Relaxed structures: CrTiHfN3

In CrTiHfN3, every Ti atom was replaced by Al, V or Zr. Each began in the structure of CrTiHfN3, and the atoms and the lattice relaxed within its symmetry.

CrTiHfN3 (I4mm), spin-polarized, relaxed in SCAN (VASP):
{"group": "I4mm", "cell": {"a": 3.065, "c": 12.888}, "sites": [["Cr", "2a", 0, 0, 0.3398], ["Hf", "2a", 0, 0, 0.6701], ["N", "2a", 0, 0, 0.1678], ["N", "2a", 0, 0, 0.4981], ["N", "2a", 0, 0, 0.8346], ["Ti", "2a", 0, 0, 0.9897]]}

CrTiHfN3 (I4mm), spin-polarized, relaxed in BLYP (SIESTA):
{"group": "I4mm", "cell": {"a": 3.131, "c": 13.151}, "sites": [["Cr", "2a", 0, 0, 0.3407], ["Hf", "2a", 0, 0, 0.6715], ["N", "2a", 0, 0, 0.1679], ["N", "2a", 0, 0, 0.4976], ["N", "2a", 0, 0, 0.8353], ["Ti", "2a", 0, 0, 0.987]]}

CrAlHfN3 (I4mm), spin-polarized, relaxed in BLYP (SIESTA):
{"group": "I4mm", "cell": {"a": 3.097, "c": 12.958}, "sites": [["Al", "2a", 0, 0, 0.9925], ["Cr", "2a", 0, 0, 0.3343], ["Hf", "2a", 0, 0, 0.673], ["N", "2a", 0, 0, 0.1606], ["N", "2a", 0, 0, 0.4968], ["N", "2a", 0, 0, 0.8429]]}

CrZrHfN3 (I4mm), spin-polarized, relaxed in SCAN (VASP):
{"group": "I4mm", "cell": {"a": 3.167, "c": 13.231}, "sites": [["Cr", "2a", 0, 0, 0.3337], ["Hf", "2a", 0, 0, 0.6754], ["N", "2a", 0, 0, 0.1708], ["N", "2a", 0, 0, 0.4985], ["N", "2a", 0, 0, 0.831], ["Zr", "2a", 0, 0, 0.9905]]}

CrZrHfN3 (I4mm), spin-polarized, relaxed in BLYP (SIESTA):
{"group": "I4mm", "cell": {"a": 3.223, "c": 13.537}, "sites": [["Cr", "2a", 0, 0, 0.3345], ["Hf", "2a", 0, 0, 0.6765], ["N", "2a", 0, 0, 0.1704], ["N", "2a", 0, 0, 0.4987], ["N", "2a", 0, 0, 0.8313], ["Zr", "2a", 0, 0, 0.9886]]}

CrZrHfN3 (I4mm), held on the lattice of CrTiHfN3, spin-polarized, relaxed in PBEsol (VASP):
{"group": "I4mm", "cell": {"a": 3.049, "c": 12.802}, "sites": [["Cr", "2a", 0, 0, 0.3349], ["Hf", "2a", 0, 0, 0.6733], ["N", "2a", 0, 0, 0.1709], ["N", "2a", 0, 0, 0.4984], ["N", "2a", 0, 0, 0.8312], ["Zr", "2a", 0, 0, 0.9913]]}

CrZrHfN3 (I4mm), held on the lattice of CrTiHfN3, spin-polarized, relaxed in SCAN (VASP):
{"group": "I4mm", "cell": {"a": 3.065, "c": 12.889}, "sites": [["Cr", "2a", 0, 0, 0.3347], ["Hf", "2a", 0, 0, 0.6739], ["N", "2a", 0, 0, 0.1699], ["N", "2a", 0, 0, 0.4998], ["N", "2a", 0, 0, 0.8307], ["Zr", "2a", 0, 0, 0.9909]]}

CrZrHfN3 (I4mm), held on the lattice of CrTiHfN3, spin-polarized, relaxed in BLYP (SIESTA):
{"group": "I4mm", "cell": {"a": 3.131, "c": 13.15}, "sites": [["Cr", "2a", 0, 0, 0.3347], ["Hf", "2a", 0, 0, 0.6746], ["N", "2a", 0, 0, 0.1702], ["N", "2a", 0, 0, 0.4989], ["N", "2a", 0, 0, 0.8313], ["Zr", "2a", 0, 0, 0.9902]]}
